Relaxed structures: ZnCo2S4

In ZnCo2S4, one Zn atom in 4 was replaced by Li, Al or Sb. All runs used one cell of 28 atoms, in which the atoms and the lattice relaxed.

ZnCo2S4 (I41/amd), relaxed in PBEsol (VASP):
{"group": "I4_1/amd", "origin": 2, "cell": {"a": 6.707, "c": 9.488}, "sites": [["Co", "8d", 0, 0, 0.5], ["S", "16h", 0, 0.0318, 0.266], ["Zn", "4a", 0, 0.25, 0.875]]}

Li substituting for Zn in ZnCo2S4 (I41/amd), 1 in 4, spin-polarized, relaxed in PBEsol (VASP):
{"group": "P-4m2", "cell": {"a": 6.71, "c": 9.492}, "sites": [["Co", "4j", 0, 0.2513, 0.3753], ["Co", "4k", 0.2481, 0.5, 0.1268], ["Li", "1a", 0, 0, 0], ["S", "4j", 0, 0.218, 0.6104], ["S", "4j", 0, 0.2836, 0.1426], ["S", "4k", 0.2182, 0.5, 0.3598], ["S", "4k", 0.2804, 0.5, 0.8916], ["Zn", "1c", 0.5, 0.5, 0.5], ["Zn", "2g", 0, 0.5, 0.7516]]}

Al substituting for Zn in ZnCo2S4 (I41/amd), 1 in 4, spin-polarized, relaxed in PBEsol (VASP):
{"group": "P-4m2", "cell": {"a": 6.713, "c": 9.474}, "sites": [["Al", "1a", 0, 0, 0], ["Co", "4j", 0, 0.2489, 0.3745], ["Co", "4k", 0.2515, 0.5, 0.1237], ["S", "4j", 0, 0.2185, 0.6084], ["S", "4j", 0, 0.2789, 0.1377], ["S", "4k", 0.2184, 0.5, 0.359], ["S", "4k", 0.2828, 0.5, 0.89], ["Zn", "1c", 0.5, 0.5, 0.5], ["Zn", "2g", 0, 0.5, 0.7486]]}

Sb substituting for Zn in ZnCo2S4 (I41/amd), 1 in 4, spin-polarized, relaxed in PBEsol (VASP):
{"group": "P-4m2", "cell": {"a": 6.803, "c": 9.586}, "sites": [["Co", "4j", 0, 0.2512, 0.379], ["Co", "4k", 0.2534, 0.5, 0.1292], ["S", "4j", 0, 0.2156, 0.611], ["S", "4j", 0, 0.3015, 0.1533], ["S", "4k", 0.2186, 0.5, 0.3642], ["S", "4k", 0.2807, 0.5, 0.8924], ["Sb", "1a", 0, 0, 0], ["Zn", "1c", 0.5, 0.5, 0.5], ["Zn", "2g", 0, 0.5, 0.7512]]}
